Crystal record: KAgO (R3m)

This crystal was modelled from NaAgO (R3m; itself made from Na2O by substitution) by replacing Na by K.

The geometry is from PBE (420 eV cutoff) under symmetry constraints. Values from the machine-learned potential MACE-MPA-0 and r2SCAN follow a separate relaxation.

Computing times, on virtual CPUs of a shared Intel Xeon (Granite Rapids) server
Method | k-points | One run
PBE | 9×9×9 | 3.4 min on 2 CPUs
r2SCAN | 9×9×9 | 2.1 min on 2 CPUs
HSE06 | 5×5×5 | 5.6 min on 4 CPUs
MACE-MPA-0 | n/a | under 1 s on 1 CPU
One run is the wall time to compute the 12-atom cell from scratch, at fixed geometry with those k-points, plus any analysis of its bands, orbitals and charges, which differs between methods.

An atom moved by 0.9 Å as the cell relaxed, so its bonds may not be those that it was built with. A machine-learned potential finds that this structure, once disturbed, distorts and gains at least 133 meV per atom. The density of states is a broadened average over interpolated bands, and can be 20% or more from the value at the Fermi level itself.

Method | Formation energy (eV/atom) | Volume per atom (Å³) | Density of states within 0.4 eV of E_F (states/eV per atom)
PBE | −0.442 | 20.51 | 0.32
MACE-MPA-0 | −0.558 | 20.72 | n/a
r2SCAN | −0.539 | 19.23 | 0.25

It has no band gap in PBE, and the states at the Fermi level are mainly O p.

At 0 K, MACE-MPA-0 finds almost no stiffness against one strain.

The crystal is trigonal (R3m). Its primitive cell in extended XYZ format, in Å:
12
Lattice="2.0334 1.174 17.1796 -2.0334 1.174 17.1796 0 -2.348 17.1796" pbc="T T T"
O 0 0 0.543
O 0 0 13.22
O 0 0 26.037
O 0 0 38.808
K 0 0 16.55
K 0 0 48.465
K 0 0 28.888
K 0 0 41.466
Ag 0 0 9.189
Ag 0 0 21.564
Ag 0 0 2.9
Ag 0 0 35.834